Relaxed structures: FeCo4Ni8

Films of FeCo4Ni8 with (100) faces were cut to different thicknesses. Each has the bulk's composition, and bare surfaces. Indices refer to the conventional cell of the ordered crystal (C2/m). The in-plane lattice was held at the bulk's, and all atoms relaxed.

FeCo4Ni8 (C2/m), spin-polarized, relaxed in r2SCAN:
{"group": "C2/m", "cell": {"a": 7.854, "b": 3.466, "c": 10.212, "beta": 94.62}, "sites": [["Co", "4i", 0.1143, 0.5, 0.1548], ["Co", "4i", 0.1571, 0, 0.5377], ["Fe", "2a", 0, 0, 0], ["Ni", "4i", 0.0365, 0.5, 0.3848], ["Ni", "4i", 0.0816, 0, 0.769], ["Ni", "4i", 0.1939, 0.5, 0.9221], ["Ni", "4i", 0.2274, 0, 0.3085]]}

The (100) surface of FeCo4Ni8 (C2/m), 3.9 Å film, spin-polarized, relaxed in r2SCAN:
13
Lattice="3.4676 0 0 0 10.216 0 0 0 16.5633" pbc="T T F"
Ni 1.734 6.953 6.702
Ni 0 0.462 6.835
Co 1.734 4.553 7.172
Co 0 8.364 7.493
Ni 1.734 2.089 7.573
Ni 0 5.988 8.079
Fe 1.734 9.891 8.282
Ni 0 3.578 8.485
Ni 1.734 7.478 8.99
Co 0 1.202 9.071
Co 1.734 5.013 9.392
Ni 0 9.105 9.728
Ni 1.734 2.613 9.861

The (100) surface of FeCo4Ni8 (C2/m), 3.9 Å film, spin-polarized, relaxed in PBEsol:
13
Lattice="3.4565 0 0 0 10.1254 0 0 0 16.5633" pbc="T T F"
Ni 1.728 6.882 6.731
Ni 0 0.389 6.812
Co 1.728 4.546 7.182
Ni 1.728 2.053 7.542
Co 0 8.26 7.577
Ni 0 5.947 8.138
Fe 1.728 9.804 8.282
Ni 0 3.535 8.425
Co 0 1.221 8.986
Ni 1.728 7.428 9.021
Co 1.728 4.936 9.381
Ni 1.728 2.6 9.833
Ni 0 9.093 9.751

The (100) surface of FeCo4Ni8 (C2/m), 7.8 Å film, spin-polarized, relaxed in r2SCAN:
26
Lattice="3.4676 0 0 0 10.216 0 0 0 20.4472" pbc="T T F"
Ni 1.734 6.863 6.629
Ni 0 0.556 6.777
Co 1.734 4.525 7.235
Co 0 8.403 7.378
Ni 1.734 2.055 7.63
Ni 0 5.983 7.984
Fe 1.734 9.866 8.224
Ni 0 3.549 8.499
Ni 1.734 7.492 8.941
Co 0 1.187 9.127
Co 1.734 5.067 9.519
Ni 0 8.975 9.789
Ni 1.734 2.679 10.027
Ni 0 6.563 10.42
Ni 1.734 0.267 10.658
Co 0 4.175 10.929
Co 1.734 8.055 11.32
Ni 0 1.75 11.506
Ni 1.734 5.693 11.948
Fe 0 9.592 12.224
Ni 1.734 3.259 12.463
Ni 0 7.187 12.817
Co 1.734 0.839 13.069
Co 0 4.717 13.212
Ni 1.734 8.686 13.67
Ni 0 2.379 13.818

The (100) surface of FeCo4Ni8 (C2/m), 7.8 Å film, spin-polarized, relaxed in PBEsol:
26
Lattice="3.4565 0 0 0 10.1254 0 0 0 20.4472" pbc="T T F"
Ni 1.728 6.842 6.65
Ni 0 0.499 6.867
Co 1.728 4.496 7.238
Co 0 8.292 7.415
Ni 1.728 2.062 7.677
Ni 0 5.917 7.989
Fe 1.728 9.791 8.243
Ni 0 3.521 8.524
Ni 1.728 7.439 8.931
Co 0 1.175 9.131
Co 1.728 5.015 9.508
Ni 0 8.909 9.792
Ni 1.728 2.657 10.044
Ni 0 6.503 10.403
Ni 1.728 0.251 10.656
Co 0 4.145 10.939
Co 1.728 7.985 11.316
Ni 0 1.721 11.517
Ni 1.728 5.639 11.923
Fe 0 9.494 12.205
Ni 1.728 3.243 12.458
Ni 0 7.098 12.771
Co 1.728 0.868 13.033
Co 0 4.664 13.209
Ni 1.728 8.661 13.58
Ni 0 2.318 13.797

The (100) surface of FeCo4Ni8 (C2/m), 11.7 Å film, spin-polarized, relaxed in r2SCAN:
39
Lattice="3.4676 0 0 0 10.216 0 0 0 24.3312" pbc="T T F"
Ni 1.734 6.849 6.614
Ni 0 0.55 6.757
Co 1.734 4.519 7.228
Co 0 8.391 7.345
Ni 1.734 2.056 7.624
Ni 0 5.974 7.984
Fe 1.734 9.86 8.193
Ni 0 3.547 8.499
Ni 1.734 7.477 8.921
Co 0 1.19 9.101
Co 1.734 5.056 9.527
Ni 0 8.979 9.748
Ni 1.734 2.673 10.023
Ni 0 6.568 10.413
Ni 1.734 0.267 10.625
Co 0 4.17 10.956
Co 1.734 8.068 11.28
Ni 0 1.748 11.504
Ni 1.734 5.671 11.899
Fe 0 9.567 12.166
Ni 1.734 3.246 12.432
Ni 0 7.169 12.827
Co 1.734 0.849 13.051
Co 0 4.747 13.375
Ni 1.734 8.65 13.706
Ni 0 2.349 13.918
Ni 1.734 6.244 14.308
Ni 0 10.155 14.584
Co 1.734 3.861 14.804
Co 0 7.728 15.23
Ni 1.734 1.44 15.41
Ni 0 5.37 15.832
Fe 1.734 9.274 16.139
Ni 0 2.943 16.347
Ni 1.734 6.862 16.707
Co 0 0.526 16.986
Co 1.734 4.398 17.103
Ni 0 8.367 17.574
Ni 1.734 2.068 17.717

The (100) surface of FeCo4Ni8 (C2/m), 11.7 Å film, spin-polarized, relaxed in PBEsol:
39
Lattice="3.4565 0 0 0 10.1254 0 0 0 24.3312" pbc="T T F"
Ni 1.728 6.828 6.642
Ni 0 0.507 6.86
Co 1.728 4.488 7.24
Co 0 8.288 7.408
Ni 1.728 2.064 7.686
Ni 0 5.912 7.991
Fe 1.728 9.786 8.226
Ni 0 3.522 8.539
Ni 1.728 7.432 8.925
Co 0 1.175 9.13
Co 1.728 5.012 9.518
Ni 0 8.912 9.779
Ni 1.728 2.657 10.056
Ni 0 6.504 10.406
Ni 1.728 0.259 10.651
Co 0 4.143 10.973
Co 1.728 7.99 11.29
Ni 0 1.725 11.53
Ni 1.728 5.623 11.887
Fe 0 9.482 12.166
Ni 1.728 3.215 12.444
Ni 0 7.113 12.801
Co 1.728 0.848 13.041
Co 0 4.695 13.358
Ni 1.728 8.579 13.681
Ni 0 2.334 13.925
Ni 1.728 6.181 14.275
Ni 0 10.052 14.552
Co 1.728 3.826 14.813
Co 0 7.663 15.201
Ni 1.728 1.406 15.406
Ni 0 5.316 15.793
Fe 1.728 9.178 16.106
Ni 0 2.926 16.34
Ni 1.728 6.774 16.646
Co 0 0.55 16.923
Co 1.728 4.35 17.091
Ni 0 8.332 17.471
Ni 1.728 2.01 17.689
